Relaxed structures: LuTaO4

In LuTaO4, a fraction x of the Ta atoms was replaced by Nb. Every composition used one cell of 12 atoms with 2 of these sites, and the atoms and the lattice relaxed.

Lu2TaNbO8 (P2), relaxed in r2SCAN+D3(BJ):
{"group": "P2", "cell": {"a": 5.043, "b": 5.352, "c": 5.228, "beta": 95.78}, "sites": [["Lu", "1a", 0, 0.7628, 0], ["Lu", "1b", 0, 0.2384, 0.5], ["Nb", "1d", 0.5, 0.707, 0.5], ["O", "2e", 0.2479, 0.9238, 0.3418], ["O", "2e", 0.251, 0.0744, 0.8405], ["O", "2e", 0.2598, 0.4385, 0.2351], ["O", "2e", 0.2645, 0.5601, 0.737], ["Ta", "1c", 0.5, 0.2983, 0]]}

LuNbO4 (P2/c), relaxed in r2SCAN+D3(BJ):
{"group": "P2/c", "cell": {"a": 5.038, "b": 5.329, "c": 5.233, "beta": 95.17}, "sites": [["Lu", "2e", 0, 0.2414, 0.75], ["Nb", "2f", 0.5, 0.2896, 0.25], ["O", "4g", 0.2506, 0.072, 0.0877], ["O", "4g", 0.2598, 0.4415, 0.4781]]}
